Orthorhombic Cd4SSeTe2 from first principles

Cd4SSeTe2 was modelled from Ge4SSeTe2 (Cmmm; itself made from GeSe by substitution) by replacing Ge by Cd.

How was it computed?
VASP relaxed the cell in r2SCAN, with PBE PAW potentials (S, Se, Cd, Te), a 500 eV cutoff, Gaussian smearing of 0.1 eV. A copy was also relaxed with PBEsol (GPAW) and the machine-learned potential PET-OMAD-S.

Computing times, on virtual CPUs of a shared Intel Xeon server
Method | k-points | One run
r2SCAN (VASP) | 6×6×10 | not given
r2SCAN (GPAW) | 6×6×10 | 4.1 min on 8 CPUs
PBEsol (GPAW) | 6×6×10 | 2.8 min on 4 CPUs
r2SCAN-L (VASP) | 6×6×10 | not given
PET-OMAD-S | n/a | under 1 s on 1 CPU
One run is the wall time to compute the 8-atom cell from scratch, at fixed geometry with those k-points, plus any analysis of its bands, orbitals and charges, which differs between methods.

A machine-learned potential finds that this structure, once disturbed, distorts and gains at least 89 meV per atom. The formation energy's elemental references include the S8 molecule. The density of states is a broadened average over interpolated bands, and can be 20% or more from the value at the Fermi level itself.

Where are the atoms?
data_Cd4SSeTe2
_symmetry_space_group_name_H-M 'Cmmm'
_symmetry_Int_Tables_number 65
_cell_length_a 8.29
_cell_length_b 11.704
_cell_length_c 4.139
_cell_angle_alpha 90
_cell_angle_beta 90
_cell_angle_gamma 90
loop_
_atom_site_label
_atom_site_fract_x
_atom_site_fract_y
_atom_site_fract_z
S1 0 0.5 0
Cd1 0 0.2545 0
Cd2 0.2551 0 0.5
Se1 0 0 0
Te1 0.25 0.25 0.5

What is known of its stability?
At 0 K, PET-OMAD-S finds it unstable, with imaginary vibration at the zone centre (down to 51i cm⁻¹).

What does the calculation predict?
Method | Formation energy (eV/atom) | Volume per atom (Å³) | Bulk modulus (GPa) | Density of states at E_F (states/eV per atom)
r2SCAN | −0.468 | 25.10 | n/a | 0.26
PBEsol | −0.322 | 23.97 | n/a | 0.32
PET-OMAD-S | −0.318 | 24.17 | 63 | n/a

It has no band gap in r2SCAN, and the states at the Fermi level are mainly Te p and Se p.